Crystal record: CaPd3Si2 (P6/mmm)

This crystal was modelled from CaNi3Si2 (P6/mmm) by replacing Ni by Pd.

The geometry is from r2SCAN (VASP, 500 eV cutoff) under symmetry constraints. Single-point runs followed with the hybrid HSE06 (VASP). Values from PBEsol (VASP) follow a separate relaxation.

Computing times, on virtual CPUs of a shared Intel Xeon server
Method | k-points | One run
r2SCAN (VASP) | 9×9×11 | 4 min on 2 CPUs
PBEsol (VASP) | 9×9×11 | 64 s on 1 CPU
r2SCAN+rVV10 (VASP) | 9×9×11 | 15 min on 1 CPU
rMS-RPBEl (VASP) | 9×9×11 | 3.5 min on 2 CPUs
HSE06 (VASP) | 8×8×10 | 18 min on 16 CPUs
RPA@r2SCAN (VASP) | n/a | 71 min on 16 CPUs
One run is the wall time to compute the 6-atom cell from scratch, at fixed geometry with those k-points, plus any analysis of its bands, orbitals and charges, which differs between methods. HSE06 (VASP) takes its exact exchange from every second k-point along each axis. The RPA's time for a cell covers about twenty starts of its program, on the primitive cell and several k-meshes, which count as one run.

A machine-learned potential finds that this structure, once disturbed, distorts and gains at least 54 meV per atom. HSE06 tends to make a metal's bands too wide and its moments too large, so a GGA is often nearer to measurement. The density of states is a broadened average over interpolated bands, and can be 20% or more from the value at the Fermi level itself.

The crystal is hexagonal (P6/mmm). Its primitive cell in extended XYZ format, in Å:
6
Lattice="2.8069 0 4.8617 -5.6138 0 0 0 -3.7532 0" pbc="T T T"
Si -2.807 0 1.621
Si 0 0 3.241
Ca 0 0 0
Pd 1.403 -1.877 2.431
Pd -1.403 -1.877 2.431
Pd -2.807 -1.877 0

At 0 K, PBEsol finds no imaginary vibration at the zone centre, though the machine-learned potential SevenNet-l3i5 finds it unstable, with imaginary vibration in a supercell of 48 atoms (down to 72i cm⁻¹). The RPA's numerical error is about 5 meV per atom in a crystal with a clear gap and 15 in one without, or at times three times that, so it doesn't resolve smaller differences. In RPA@r2SCAN (VASP), at the r2SCAN geometry, this crystal's formation energy from the elements is −0.704 eV/atom.

Property | Method and value
Formation energy (eV/atom) | r2SCAN gives −0.753, PBEsol gives −0.793
Volume per atom (Å³) | r2SCAN gives 17.07, PBEsol gives 16.73
Bulk modulus (GPa) | r2SCAN gives 131, PBEsol gives 134
Density of states at E_F (states/eV per atom) | r2SCAN gives 0.47, HSE06 gives 0.34, PBEsol gives 0.54
Shear modulus (GPa) | r2SCAN gives 57, PBEsol gives 56
Debye temperature from elasticity (K) | r2SCAN gives 377, PBEsol gives 372

It has no band gap in r2SCAN, and the states at the Fermi level are mainly Pd d and Pd p. It has none in HSE06 either.